Crystal record: Au3Cu2In (P-6m2)

Au3Cu2In was modelled from Ag3Cu2In (P-6m2; itself made from Ag by substitution) by replacing Ag by Au.

Structure relaxed by r2SCAN in our DFT code. Relaxed separately: PBEsol (our DFT code).

Computing times, on virtual CPUs of a shared AMD EPYC server
Method | k-points | One run
r2SCAN (our DFT code) | 15×15×3 | 57 s on 1 CPU
PBEsol (our DFT code) | 15×15×3 | 40 s on 1 CPU
mBEEF (VASP) | 15×15×3 | not given
r2SCAN+SOC (our DFT code) | 15×15×3 | 1.8 min on 1 CPU
HSE06 (our DFT code) | 12×12×3 | 45 s on 6 CPUs
HSE03 (our DFT code) | 12×12×3 | 42 s on 6 CPUs
One run is the wall time to compute the 6-atom cell from scratch, at fixed geometry with those k-points, plus any analysis of its bands, orbitals and charges, which differs between methods.

The plasma energy is the unscreened one, from the bands' slopes on the Fermi surface, which was sampled on a fine grid of its own, and not on the k-mesh. It is not the plasmon's energy, which is shifted by transitions between bands. Among metals that have been measured, Drude fits to optical data mostly come within 10% of such values for simple and noble metals. They are up to about 40% lower for transition metals and their compounds, and lower still for strongly correlated ones. The mean over directions is a root mean square. Spin-orbit coupling can matter with Au: in tests on metals with 5d elements, it lowered the plasma energy by 5% typically and 17% at most. The product ρλ of resistivity and mean free path follows from the Fermi surface alone, which was sampled on a fine grid of its own, and not on the k-mesh. It assumes one mean free path λ for all electrons, and gives neither ρ nor λ by itself. The smaller it is, the less resistivity a thin film's or wire's surfaces add. As a guide to real films it is rough: among metals that have been measured, fits to resistivity against thickness match it for some, and are larger for most, at times tenfold. The mean over directions is a harmonic one. Spin-orbit coupling can matter with Au: in tests on W and Pt, it raised ρλ by 10 to 25%.

Property | Method and value
Formation energy (eV/atom) | r2SCAN gives 0.076, PBEsol gives 0.082
Volume per atom (Å³) | r2SCAN gives 16.52, PBEsol gives 16.07
Drude plasma energy (mean over directions), in eV | r2SCAN gives 6.88, PBEsol gives 6.94
Resistivity times mean free path, ρλ (mean over directions), in 10⁻¹⁶ Ω m² | r2SCAN gives 11.24, PBEsol gives 10.51

It has no band gap in r2SCAN. It has none in HSE06 or HSE03 either.

At 0 K, PBEsol finds no imaginary vibration at the zone centre, though the machine-learned potential PET-OMat-S finds it unstable, with imaginary vibration in a supercell of 24 atoms (down to 28i cm⁻¹). In r2SCAN it is unstable against its elements.

The crystal is hexagonal (P-6m2). Its primitive cell in extended XYZ format, in Å:
6
Lattice="2.9479 0 0 -1.4739 2.5529 0 0 0 13.1731" pbc="T T T"
Cu 0 1.702 2.141
Cu 0 1.702 11.032
Au 0 0 4.179
Au 0 1.702 6.587
Au 0 0 8.994
In 0 0 0